Relaxed structures: InAlPAs

In InAlPAs, every In atom was replaced by Sc, La or Tl. Each began in the structure of InAlPAs, and the atoms and the lattice relaxed within its symmetry.

InAlPAs (Cm), relaxed in LDA (CP2K):
{"group": "Cm", "cell": {"a": 13.432, "b": 4.053, "c": 7.009, "beta": 100.03}, "sites": [["Al", "2a", 0.2563, 0.5, 0.2547], ["Al", "2a", 0.494, 0, 0.4945], ["As", "2a", 0.0533, 0, 0.6695], ["As", "2a", 0.0725, 0.5, 0.2095], ["In", "2a", 0.2506, 0, 0.7445], ["In", "2a", 0.499, 0.5, 0.0054], ["P", "2a", 0.3083, 0.5, 0.9504], ["P", "2a", 0.3159, 0, 0.4216]]}

ScAlPAs (Cm), relaxed in HSE06 (our DFT code):
{"group": "Cm", "cell": {"a": 13.523, "b": 4.035, "c": 7.235, "beta": 99.16}, "sites": [["Al", "2a", 0.0047, 0.5, 0.5089], ["Al", "2a", 0.2423, 0, 0.7431], ["As", "2a", 0.4266, 0, 0.7934], ["As", "2a", 0.4466, 0.5, 0.3276], ["P", "2a", 0.183, 0.5, 0.5771], ["P", "2a", 0.1948, 0, 0.048], ["Sc", "2a", 0.0033, 0, 0.9962], ["Sc", "2a", 0.2485, 0.5, 0.2557]]}

ScAlPAs (Cm), relaxed in PBEsol (our DFT code):
{"group": "Cm", "cell": {"a": 13.404, "b": 4.004, "c": 7.232, "beta": 99.0}, "sites": [["Al", "2a", 0.0042, 0.5, 0.5092], ["Al", "2a", 0.2425, 0, 0.7419], ["As", "2a", 0.4278, 0, 0.7961], ["As", "2a", 0.4452, 0.5, 0.3264], ["P", "2a", 0.1836, 0.5, 0.5754], ["P", "2a", 0.1956, 0, 0.0476], ["Sc", "2a", 0.004, 0, 0.9987], ["Sc", "2a", 0.247, 0.5, 0.2547]]}

ScAlPAs (Cm), relaxed in r2SCAN (our DFT code):
{"group": "Cm", "cell": {"a": 13.513, "b": 4.032, "c": 7.238, "beta": 99.18}, "sites": [["Al", "2a", 0.0045, 0.5, 0.509], ["Al", "2a", 0.2426, 0, 0.7428], ["As", "2a", 0.427, 0, 0.794], ["As", "2a", 0.4463, 0.5, 0.3276], ["P", "2a", 0.183, 0.5, 0.5767], ["P", "2a", 0.1949, 0, 0.0475], ["Sc", "2a", 0.0032, 0, 0.9969], ["Sc", "2a", 0.2485, 0.5, 0.2554]]}

ScAlPAs (Cm), relaxed in LDA (CP2K):
{"group": "Cm", "cell": {"a": 13.3, "b": 3.972, "c": 7.177, "beta": 99.07}, "sites": [["Al", "2a", 0.0042, 0.5, 0.5094], ["Al", "2a", 0.2429, 0, 0.7414], ["As", "2a", 0.4284, 0, 0.797], ["As", "2a", 0.4447, 0.5, 0.3268], ["P", "2a", 0.1837, 0.5, 0.5747], ["P", "2a", 0.1954, 0, 0.0468], ["Sc", "2a", 0.0039, 0, 0.9999], ["Sc", "2a", 0.2468, 0.5, 0.2539]]}

LaAlPAs (Cm), relaxed in HSE06 (our DFT code):
{"group": "Cm", "cell": {"a": 14.398, "b": 4.143, "c": 7.139, "beta": 101.51}, "sites": [["Al", "2a", 0.2634, 0.5, 0.2004], ["Al", "2a", 0.4987, 0, 0.5582], ["As", "2a", 0.0348, 0, 0.7378], ["As", "2a", 0.114, 0.5, 0.3119], ["La", "2a", 0.2252, 0, 0.6206], ["La", "2a", 0.4741, 0.5, 0.1099], ["P", "2a", 0.283, 0.5, 0.8898], ["P", "2a", 0.357, 0, 0.3214]]}

LaAlPAs (Cm), relaxed in LDA (CP2K):
{"group": "Cm", "cell": {"a": 14.13, "b": 4.076, "c": 7.083, "beta": 102.47}, "sites": [["Al", "2a", 0.2617, 0.5, 0.2001], ["Al", "2a", 0.4999, 0, 0.5656], ["As", "2a", 0.0405, 0, 0.7487], ["As", "2a", 0.1125, 0.5, 0.3144], ["La", "2a", 0.2281, 0, 0.6107], ["La", "2a", 0.472, 0.5, 0.1076], ["P", "2a", 0.2771, 0.5, 0.8866], ["P", "2a", 0.3581, 0, 0.3162]]}

TlAlPAs (Cm), relaxed in HSE06 (our DFT code):
{"group": "Cm", "cell": {"a": 13.68, "b": 4.127, "c": 7.147, "beta": 99.91}, "sites": [["Al", "2a", 0.0069, 0.5, 0.5072], ["Al", "2a", 0.2425, 0, 0.7445], ["As", "2a", 0.4248, 0, 0.7849], ["As", "2a", 0.4496, 0.5, 0.3349], ["P", "2a", 0.1832, 0.5, 0.5824], ["P", "2a", 0.1923, 0, 0.0466], ["Tl", "2a", 0.0001, 0, 0.9926], ["Tl", "2a", 0.2507, 0.5, 0.2569]]}

TlAlPAs (Cm), relaxed in LDA (CP2K):
{"group": "Cm", "cell": {"a": 13.573, "b": 4.097, "c": 7.075, "beta": 99.95}, "sites": [["Al", "2a", 0.2573, 0.5, 0.2556], ["Al", "2a", 0.493, 0, 0.4938], ["As", "2a", 0.0501, 0, 0.6642], ["As", "2a", 0.0757, 0.5, 0.2173], ["P", "2a", 0.3075, 0.5, 0.9536], ["P", "2a", 0.317, 0, 0.4158], ["Tl", "2a", 0, 0, 0.0081], ["Tl", "2a", 0.2493, 0, 0.7417]]}

TlAlPAs (Cm), held on the lattice of InAlPAs, relaxed in HSE06 (our DFT code):
{"group": "Cm", "cell": {"a": 13.554, "b": 4.089, "c": 7.083, "beta": 99.99}, "sites": [["Al", "2a", 0.0068, 0.5, 0.5064], ["Al", "2a", 0.2424, 0, 0.7449], ["As", "2a", 0.4246, 0, 0.7838], ["As", "2a", 0.4496, 0.5, 0.334], ["P", "2a", 0.1832, 0.5, 0.5832], ["P", "2a", 0.1926, 0, 0.0474], ["Tl", "2a", 0.0003, 0, 0.9919], ["Tl", "2a", 0.2506, 0.5, 0.2584]]}

TlAlPAs (Cm), held on the lattice of InAlPAs, relaxed in LDA (CP2K):
{"group": "Cm", "cell": {"a": 13.433, "b": 4.053, "c": 7.009, "beta": 100.03}, "sites": [["Al", "2a", 0.2574, 0.5, 0.255], ["Al", "2a", 0.4931, 0, 0.4948], ["As", "2a", 0.05, 0, 0.6653], ["As", "2a", 0.076, 0.5, 0.2188], ["P", "2a", 0.3071, 0.5, 0.9526], ["P", "2a", 0.317, 0, 0.4147], ["Tl", "2a", 0.2495, 0, 0.7399], ["Tl", "2a", 0.4999, 0.5, 0.009]]}
